Relaxed structures: PdGe

The crystal structure of PdGe was changed from Pnma to wurtzite, NiAs type or zinc blende. The composition was held, and the atoms and the lattice relaxed within each structure's symmetry.

PdGe (Pnma), relaxed in r2SCAN (our DFT code):
{"group": "Pnma", "cell": {"a": 5.797, "b": 3.544, "c": 6.282}, "sites": [["Ge", "4c", 0.1855, 0.25, 0.423], ["Pd", "4c", 0.003, 0.25, 0.809]]}

PdGe (Pnma), relaxed in mBEEF (VASP):
{"group": "Pnma", "cell": {"a": 5.707, "b": 3.532, "c": 6.252}, "sites": [["Ge", "4c", 0.1875, 0.25, 0.4185], ["Pd", "4c", 0.0029, 0.25, 0.8081]]}

PdGe (Pnma), relaxed in HSE06 (our DFT code):
{"group": "Pnma", "cell": {"a": 5.849, "b": 3.449, "c": 6.349}, "sites": [["Ge", "4c", 0.1865, 0.25, 0.4268], ["Pd", "4c", 0.0033, 0.25, 0.8089]]}

PdGe (Pnma), relaxed in optB88-vdW (CP2K):
{"group": "Pnma", "cell": {"a": 5.926, "b": 3.64, "c": 6.355}, "sites": [["Ge", "4c", 0.1911, 0.25, 0.4179], ["Pd", "4c", 0.002, 0.25, 0.8083]]}

PdGe (P63/mmc), unstable to distortion according to a learned potential, relaxed in r2SCAN (our DFT code):
{"group": "P6_3/mmc", "cell": {"a": 3.67, "c": 5.775}, "sites": [["Ge", "2c", "1/3", "2/3", 0.25], ["Pd", "2a", 0, 0, 0]]}

PdGe (P63/mmc), unstable to distortion according to a learned potential, relaxed in PBEsol (our DFT code):
{"group": "P6_3/mmc", "cell": {"a": 3.71, "c": 5.556}, "sites": [["Ge", "2c", "1/3", "2/3", 0.25], ["Pd", "2a", 0, 0, 0]]}

PdGe (P63/mmc), unstable to distortion according to a learned potential, relaxed in mBEEF (VASP):
{"group": "P6_3/mmc", "cell": {"a": 3.672, "c": 5.633}, "sites": [["Ge", "2c", "1/3", "2/3", 0.25], ["Pd", "2a", 0, 0, 0]]}

PdGe (P63/mmc), unstable to distortion according to a learned potential, relaxed in HSE06 (our DFT code):
{"group": "P6_3/mmc", "cell": {"a": 3.66, "c": 5.763}, "sites": [["Ge", "2c", "1/3", "2/3", 0.25], ["Pd", "2a", 0, 0, 0]]}

PdGe (P63/mmc), unstable to distortion according to a learned potential, relaxed in optB88-vdW (CP2K):
{"group": "P6_3/mmc", "cell": {"a": 3.742, "c": 5.866}, "sites": [["Ge", "2c", "1/3", "2/3", 0.25], ["Pd", "2a", 0, 0, 0]]}

PdGe (F-43m), unstable to distortion according to a learned potential, relaxed in r2SCAN (our DFT code):
{"group": "F-43m", "cell": {"a": 5.575}, "sites": [["Ge", "4d", 0.25, 0.25, 0.75], ["Pd", "4a", 0, 0, 0]]}

PdGe (F-43m), unstable to distortion according to a learned potential, relaxed in PBEsol (our DFT code):
{"group": "F-43m", "cell": {"a": 5.547}, "sites": [["Ge", "4d", 0.25, 0.25, 0.75], ["Pd", "4a", 0, 0, 0]]}

PdGe (F-43m), unstable to distortion according to a learned potential, relaxed in mBEEF (VASP):
{"group": "F-43m", "cell": {"a": 5.569}, "sites": [["Ge", "4d", 0.25, 0.25, 0.75], ["Pd", "4a", 0, 0, 0]]}

PdGe (F-43m), unstable to distortion according to a learned potential, relaxed in HSE06 (our DFT code):
{"group": "F-43m", "cell": {"a": 5.581}, "sites": [["Ge", "4d", 0.25, 0.25, 0.75], ["Pd", "4a", 0, 0, 0]]}

PdGe (F-43m), unstable to distortion according to a learned potential, relaxed in optB88-vdW (CP2K):
{"group": "F-43m", "cell": {"a": 5.669}, "sites": [["Ge", "4d", 0.25, 0.25, 0.75], ["Pd", "4a", 0, 0, 0]]}
